Relaxed structures: Ga4PAs3

In Ga4PAs3, every Ga atom was replaced by Al or In. Each began in the structure of Ga4PAs3, and the atoms and the lattice relaxed within its symmetry.

Al4PAs3 (P3m1), relaxed in PBE (VASP):
{"group": "P3m1", "cell": {"a": 4.004, "c": 13.158}, "sites": [["Al", "1b", "1/3", "2/3", 0.502], ["Al", "1b", "1/3", "2/3", 0.9943], ["Al", "1c", "2/3", "1/3", 0.2483], ["Al", "1c", "2/3", "1/3", 0.7559], ["As", "1b", "1/3", "2/3", 0.313], ["As", "1c", "2/3", "1/3", 0.0594], ["As", "1c", "2/3", "1/3", 0.5668], ["P", "1b", "1/3", "2/3", 0.8122]]}

Al4PAs3 (P3m1), held on the lattice of Ga4PAs3, relaxed in PBE (VASP):
{"group": "P3m1", "cell": {"a": 4.009, "c": 13.21}, "sites": [["Al", "1b", "1/3", "2/3", 0.5019], ["Al", "1b", "1/3", "2/3", 0.9942], ["Al", "1c", "2/3", "1/3", 0.2482], ["Al", "1c", "2/3", "1/3", 0.7558], ["As", "1b", "1/3", "2/3", 0.3131], ["As", "1c", "2/3", "1/3", 0.0595], ["As", "1c", "2/3", "1/3", 0.5668], ["P", "1b", "1/3", "2/3", 0.8124]]}
